Orthorhombic PtSnTe from first principles

The starting structure is a calculated one from the Materials Cloud three-dimensional crystals database, as copied in the data set Massive Atomic Diversity.

Method
Our DFT code relaxed the cell in r2SCAN, with our DFT code's soft PAW datasets, plane waves to 500 eV, Gaussian smearing of 0.1 eV. That geometry also served for the hybrid HSE06 (our DFT code). A copy was also relaxed with PBEsol (our DFT code) and the machine-learned potential PET-OMAD-S.

Computing times, on virtual CPUs of a shared AMD EPYC server
Method | k-points | One run
r2SCAN (our DFT code) | 5×5×5 | 2.5 min on 1 CPU
r2SCAN (VASP) | 5×5×5 | not given
PBEsol (our DFT code) | 5×5×5 | 68 s on 1 CPU
r2SCAN+SOC (our DFT code) | 5×5×5 | 3.8 min on 4 CPUs
HSE06 (our DFT code) | 5×5×5 | 4.5 min on 8 CPUs
HSEsol (our DFT code) | 5×5×5 | 4.3 min on 8 CPUs
PET-OMAD-S | n/a | under 1 s on 1 CPU
One run is the wall time to compute the 12-atom cell from scratch, at fixed geometry with those k-points, plus any analysis of its bands, orbitals and charges, which differs between methods.

Spin-orbit coupling is left out of the properties listed below, though the crystal holds Pt and Te. The density of states is a broadened average over interpolated bands, and can be 20% or more from the value at the Fermi level itself.

Structure
data_PtSnTe
_symmetry_space_group_name_H-M 'Pca21'
_symmetry_Int_Tables_number 29
_cell_length_a 6.541
_cell_length_b 6.569
_cell_length_c 6.526
_cell_angle_alpha 90
_cell_angle_beta 90
_cell_angle_gamma 90
loop_
_atom_site_label
_atom_site_fract_x
_atom_site_fract_y
_atom_site_fract_z
Sn1 0.1286 0.1188 0.3696
Te1 0.1245 0.6286 0.1222
Pt1 0.4956 0.2453 0.4996

Stability
At 0 K, PBEsol finds no imaginary vibration at the zone centre.

Properties
Property | Method and value
Band gap (eV) | r2SCAN gives 0.06, HSE06 gives 0.17, PBEsol gives 0.00
Formation energy (eV/atom) | r2SCAN gives −0.565, PBEsol gives −0.550, PET-OMAD-S gives −0.532
Volume per atom (Å³) | r2SCAN gives 23.37, PBEsol gives 22.83, PET-OMAD-S gives 22.91
Bulk modulus (GPa) | PBEsol gives 112, PET-OMAD-S gives 102
Density of states within 0.4 eV of E_F (states/eV per atom) | PBEsol gives 0.16
Shear modulus (GPa) | PBEsol gives 56, PET-OMAD-S gives 44
Debye temperature from elasticity (K) | PBEsol gives 268, PET-OMAD-S gives 239